Relaxed structures: MgSiO3

In MgSiO3, one Si atom in 12 was replaced by B or In. All runs used one cell of 60 atoms, in which the atoms and the lattice relaxed.

MgSiO3 (Cmcm), relaxed in r2SCAN+D3(BJ)-ATM:
{"group": "Cmcm", "cell": {"a": 2.679, "b": 9.066, "c": 6.641}, "sites": [["Mg", "4c", 0, 0.2597, 0.25], ["O", "4c", 0, 0.0728, 0.75], ["O", "8f", 0, 0.3736, 0.5559], ["Si", "4a", 0, 0, 0]]}

MgSiO3 (Cmcm), relaxed in HISS:
{"group": "Cmcm", "cell": {"a": 2.667, "b": 9.046, "c": 6.615}, "sites": [["Mg", "4c", 0, 0.26, 0.25], ["O", "4c", 0, 0.0722, 0.75], ["O", "8f", 0, 0.3745, 0.5557], ["Si", "4a", 0, 0, 0]]}

B substituting for Si in MgSiO3 (Cmcm), 1 in 12, spin-polarized, relaxed in r2SCAN:
60
Lattice="8.0532 0 0 4.0266 -4.6277 -6.7409 4.0266 4.5131 -6.6623" pbc="T T T"
B 8.053 0.293 -12.745
O 8.053 -0.698 -11.758
O 10.722 -0.752 -11.732
O 13.437 -0.752 -11.732
O 12.08 1.056 -10.476
O 6.722 1.077 -10.432
O 9.384 1.077 -10.432
Si 10.752 -0.071 -10.054
Si 13.408 -0.071 -10.054
Si 8.053 -0.093 -9.995
O 6.72 -1.216 -9.689
O 9.386 -1.216 -9.689
O 12.08 -1.224 -9.692
Mg 8.053 -2.498 -8.393
O 5.353 0.593 -8.391
O 8.053 0.574 -8.38
O 10.754 0.593 -8.391
Mg 5.369 -2.414 -8.343
Mg 10.737 -2.414 -8.343
Mg 6.696 2.099 -8.346
Mg 9.41 2.099 -8.346
Mg 12.08 2.322 -8.123
O 6.691 -1.265 -7.093
O 9.415 -1.265 -7.093
O 12.08 -1.206 -7.082
O 5.551 3.206 -7.09
O 10.555 3.206 -7.09
O 8.053 3.334 -7.043
Si 5.367 -0.071 -6.726
Si 8.053 -0.099 -6.72
Si 10.739 -0.071 -6.726
Si 6.681 4.406 -6.718
Si 9.425 4.406 -6.718
O 5.229 -3.553 -6.38
O 10.877 -3.553 -6.38
O 8.053 -3.516 -6.424
O 6.73 1.018 -6.352
O 9.377 1.018 -6.352
O 4.027 1.091 -6.332
Mg 5.373 2.361 -5.155
Mg 10.733 2.361 -5.155
Mg 6.716 -2.28 -5.081
Mg 9.39 -2.28 -5.081
O 8.053 -0.771 -5.079
O 5.378 -0.712 -5.041
O 10.728 -0.712 -5.041
Mg 8.053 2.37 -5.001
Mg 4.027 -2.105 -4.8
O 6.703 1.122 -3.847
O 9.404 1.122 -3.847
O 4.027 1.126 -3.74
Si 8.053 -0.074 -3.469
Si 2.667 0.001 -3.367
Si 5.386 0.001 -3.367
O 4.027 -1.146 -2.971
O 6.719 -1.144 -3.016
O 9.387 -1.144 -3.016
O 8.053 0.813 -1.974
O 2.644 0.667 -1.695
O 5.409 0.667 -1.695

B substituting for Si in MgSiO3 (Cmcm), 1 in 12, spin-polarized, relaxed in PBEsol:
60
Lattice="8.0785 0 0 4.0392 -4.6198 -6.7333 4.0392 4.5346 -6.6748" pbc="T T T"
B 8.078 0.311 -12.774
O 8.078 -0.677 -11.772
O 10.76 -0.725 -11.734
O 13.475 -0.725 -11.734
O 12.118 1.087 -10.471
O 6.743 1.105 -10.432
O 9.413 1.105 -10.432
Si 10.785 -0.051 -10.056
Si 13.451 -0.051 -10.056
Si 8.078 -0.069 -10.006
O 6.742 -1.202 -9.7
O 9.414 -1.202 -9.7
O 12.118 -1.211 -9.697
Mg 8.078 -2.475 -8.39
Mg 5.371 -2.426 -8.361
Mg 10.786 -2.426 -8.361
O 5.369 0.614 -8.392
O 8.078 0.596 -8.38
O 10.788 0.614 -8.392
Mg 6.718 2.126 -8.372
Mg 9.438 2.126 -8.372
Mg 12.118 2.358 -8.135
O 6.714 -1.252 -7.095
O 9.443 -1.252 -7.095
O 12.118 -1.2 -7.086
O 5.57 3.225 -7.097
O 10.587 3.225 -7.097
O 8.078 3.352 -7.055
Si 5.383 -0.056 -6.731
Si 8.078 -0.085 -6.72
Si 10.773 -0.056 -6.731
Si 6.704 4.436 -6.725
Si 9.453 4.436 -6.725
O 5.248 -3.537 -6.366
O 8.078 -3.498 -6.412
O 10.908 -3.537 -6.366
O 6.75 1.045 -6.35
O 9.407 1.045 -6.35
O 4.039 1.113 -6.335
Mg 6.739 -2.26 -5.059
Mg 9.418 -2.26 -5.059
O 8.078 -0.746 -5.072
Mg 5.39 2.375 -5.143
Mg 10.767 2.375 -5.143
O 5.393 -0.7 -5.048
O 10.764 -0.7 -5.048
Mg 8.078 2.378 -5.022
Mg 4.039 -2.108 -4.836
O 6.71 1.142 -3.845
O 9.446 1.142 -3.845
O 4.039 1.14 -3.739
Si 2.678 0.005 -3.373
Si 5.4 0.005 -3.373
Si 8.078 -0.046 -3.441
O 6.731 -1.152 -3.026
O 9.426 -1.152 -3.026
O 4.039 -1.148 -2.979
O 8.078 0.768 -1.938
O 2.656 0.669 -1.693
O 5.422 0.669 -1.693

B substituting for Si in MgSiO3 (Cmcm), 1 in 12, spin-polarized, relaxed in r2SCAN+D3(BJ)-ATM:
60
Lattice="8.0359 0 0 4.0179 -4.6105 -6.7222 4.0179 4.5014 -6.6473" pbc="T T T"
B 8.036 0.294 -12.717
O 8.036 -0.693 -11.729
O 10.7 -0.745 -11.702
O 13.407 -0.745 -11.702
O 6.707 1.079 -10.406
O 9.364 1.079 -10.406
O 12.054 1.059 -10.448
Si 8.036 -0.088 -9.972
Si 10.729 -0.068 -10.029
Si 13.379 -0.068 -10.029
O 6.705 -1.212 -9.664
O 9.366 -1.212 -9.664
O 12.054 -1.22 -9.666
Mg 8.036 -2.482 -8.37
O 5.341 0.595 -8.369
O 8.036 0.576 -8.358
O 10.73 0.595 -8.369
Mg 5.357 -2.402 -8.327
Mg 10.714 -2.402 -8.327
Mg 6.682 2.1 -8.33
Mg 9.39 2.1 -8.33
Mg 12.054 2.315 -8.107
O 6.677 -1.259 -7.076
O 9.394 -1.259 -7.076
O 12.054 -1.203 -7.064
O 5.535 3.201 -7.073
O 10.537 3.201 -7.073
O 8.036 3.324 -7.029
Si 5.356 -0.068 -6.708
Si 8.036 -0.095 -6.703
Si 10.716 -0.068 -6.708
Si 6.666 4.397 -6.702
Si 9.405 4.397 -6.702
O 5.22 -3.534 -6.359
O 8.036 -3.499 -6.404
O 10.852 -3.534 -6.359
O 6.715 1.022 -6.333
O 9.356 1.022 -6.333
O 4.018 1.092 -6.314
Mg 6.702 -2.274 -5.068
Mg 9.37 -2.274 -5.068
O 8.036 -0.766 -5.066
Mg 5.361 2.352 -5.14
Mg 10.71 2.352 -5.14
O 5.367 -0.707 -5.028
O 10.705 -0.707 -5.028
Mg 8.036 2.358 -4.997
Mg 4.018 -2.1 -4.798
O 6.689 1.122 -3.832
O 9.382 1.122 -3.832
O 4.018 1.127 -3.732
Si 8.036 -0.074 -3.457
Si 2.662 0.002 -3.358
Si 5.374 0.002 -3.358
O 4.018 -1.144 -2.964
O 6.703 -1.144 -3.008
O 9.368 -1.144 -3.008
O 8.036 0.803 -1.959
O 2.639 0.666 -1.69
O 5.397 0.666 -1.69

B substituting for Si in MgSiO3 (Cmcm), 1 in 12, spin-polarized, relaxed in HISS:
60
Lattice="7.9941 0 0 3.9971 -4.6263 -6.7267 3.9971 4.4729 -6.6216" pbc="T T T"
B 7.994 0.253 -12.678
O 10.642 -0.78 -11.682
O 13.34 -0.78 -11.682
O 7.994 -0.728 -11.697
O 6.672 1.035 -10.395
O 9.316 1.035 -10.395
O 11.991 1.011 -10.439
Si 7.994 -0.122 -9.955
Si 10.672 -0.099 -10.015
Si 13.31 -0.099 -10.015
O 6.668 -1.232 -9.642
O 9.32 -1.232 -9.642
O 11.991 -1.244 -9.646
Mg 7.994 -2.518 -8.37
O 7.994 0.541 -8.353
O 5.313 0.558 -8.36
O 10.675 0.558 -8.36
Mg 5.349 -2.395 -8.309
Mg 10.639 -2.395 -8.309
Mg 6.646 2.064 -8.289
Mg 9.342 2.064 -8.289
Mg 11.991 2.278 -8.085
O 6.641 -1.276 -7.065
O 9.347 -1.276 -7.065
O 11.991 -1.216 -7.049
O 5.508 3.172 -7.046
O 10.48 3.172 -7.046
O 7.994 3.303 -6.997
Si 5.328 -0.09 -6.695
Si 7.994 -0.117 -6.703
Si 10.66 -0.09 -6.695
Si 6.631 4.365 -6.677
Si 9.357 4.365 -6.677
O 5.191 -3.568 -6.371
O 10.797 -3.568 -6.371
O 7.994 -3.529 -6.413
O 6.681 0.983 -6.338
O 9.307 0.983 -6.338
O 3.997 1.056 -6.307
Mg 6.663 -2.297 -5.088
Mg 9.325 -2.297 -5.088
O 7.994 -0.79 -5.073
Mg 5.338 2.326 -5.133
Mg 10.65 2.326 -5.133
O 5.342 -0.72 -5.017
O 10.646 -0.72 -5.017
Mg 7.994 2.346 -4.964
Mg 3.997 -2.097 -4.757
O 6.665 1.098 -3.824
O 9.323 1.098 -3.824
O 3.997 1.107 -3.727
Si 7.994 -0.094 -3.497
Si 2.64 -0.001 -3.351
Si 5.353 -0.001 -3.351
O 3.997 -1.137 -2.954
O 6.679 -1.133 -2.998
O 9.309 -1.133 -2.998
O 7.994 0.826 -1.962
O 2.62 0.657 -1.686
O 5.373 0.657 -1.686

In substituting for Si in MgSiO3 (Cmcm), 1 in 12, spin-polarized, relaxed in r2SCAN:
{"group": "C2/m", "cell": {"a": 16.204, "b": 8.176, "c": 9.179, "beta": 123.86}, "sites": [["In", "2a", 0, 0, 0], ["Mg", "4i", 0.1225, 0.5, 0.3584], ["Mg", "4i", 0.1334, 0, 0.8699], ["Mg", "8j", 0.1246, 0.3345, 0.8627], ["Mg", "8j", 0.1261, 0.1699, 0.37], ["O", "4i", 0.0266, 0.5, 0.9028], ["O", "4i", 0.0283, 0, 0.4029], ["O", "4i", 0.1232, 0.5, 0.6957], ["O", "4i", 0.1403, 0, 0.2313], ["O", "4i", 0.2226, 0, 0.5997], ["O", "4i", 0.2234, 0.5, 0.0966], ["O", "8j", 0.0287, 0.3348, 0.4057], ["O", "8j", 0.0306, 0.1962, 0.8926], ["O", "8j", 0.1242, 0.166, 0.6976], ["O", "8j", 0.1275, 0.3333, 0.2003], ["O", "8j", 0.2166, 0.3286, 0.5902], ["O", "8j", 0.225, 0.1642, 0.1031], ["Si", "2d", 0, 0.5, 0.5], ["Si", "4g", 0, 0.3385, 0], ["Si", "4h", 0, 0.1664, 0.5], ["Si", "4i", 0.2451, 0.5, 0.7403], ["Si", "8j", 0.2493, 0.1668, 0.7486]]}

In substituting for Si in MgSiO3 (Cmcm), 1 in 12, spin-polarized, relaxed in PBEsol:
{"group": "C2/m", "cell": {"a": 16.234, "b": 8.196, "c": 9.2, "beta": 123.92}, "sites": [["In", "2a", 0, 0, 0], ["Mg", "4i", 0.1225, 0.5, 0.3583], ["Mg", "4i", 0.1321, 0, 0.8689], ["Mg", "8j", 0.1249, 0.3346, 0.8632], ["Mg", "8j", 0.1259, 0.17, 0.3695], ["O", "4i", 0.0265, 0.5, 0.9022], ["O", "4i", 0.0281, 0, 0.4021], ["O", "4i", 0.1232, 0.5, 0.6959], ["O", "4i", 0.1401, 0, 0.2311], ["O", "4i", 0.2225, 0, 0.5992], ["O", "4i", 0.2236, 0.5, 0.0963], ["O", "8j", 0.0287, 0.3349, 0.4053], ["O", "8j", 0.0303, 0.196, 0.8915], ["O", "8j", 0.1242, 0.1661, 0.6974], ["O", "8j", 0.1274, 0.3333, 0.2], ["O", "8j", 0.2167, 0.3286, 0.5899], ["O", "8j", 0.225, 0.1642, 0.1025], ["Si", "2d", 0, 0.5, 0.5], ["Si", "4g", 0, 0.3383, 0], ["Si", "4h", 0, 0.1666, 0.5], ["Si", "4i", 0.2451, 0.5, 0.7405], ["Si", "8j", 0.2492, 0.1668, 0.7486]]}

In substituting for Si in MgSiO3 (Cmcm), 1 in 12, spin-polarized, relaxed in r2SCAN+D3(BJ)-ATM:
{"group": "C2/m", "cell": {"a": 16.163, "b": 8.158, "c": 9.151, "beta": 123.86}, "sites": [["In", "2a", 0, 0, 0], ["Mg", "4i", 0.1225, 0.5, 0.3588], ["Mg", "4i", 0.1325, 0, 0.8694], ["Mg", "8j", 0.125, 0.3346, 0.8635], ["Mg", "8j", 0.1259, 0.1699, 0.3702], ["O", "4i", 0.0267, 0.5, 0.9026], ["O", "4i", 0.0283, 0, 0.4026], ["O", "4i", 0.1232, 0.5, 0.6959], ["O", "4i", 0.1402, 0, 0.2313], ["O", "4i", 0.2225, 0, 0.5994], ["O", "4i", 0.2234, 0.5, 0.0963], ["O", "8j", 0.0288, 0.3349, 0.4056], ["O", "8j", 0.0306, 0.1959, 0.8923], ["O", "8j", 0.1242, 0.1661, 0.6975], ["O", "8j", 0.1274, 0.3333, 0.2003], ["O", "8j", 0.2166, 0.3287, 0.59], ["O", "8j", 0.2249, 0.1643, 0.1026], ["Si", "2d", 0, 0.5, 0.5], ["Si", "4g", 0, 0.3385, 0], ["Si", "4h", 0, 0.1665, 0.5], ["Si", "4i", 0.2451, 0.5, 0.7404], ["Si", "8j", 0.2493, 0.1668, 0.7486]]}
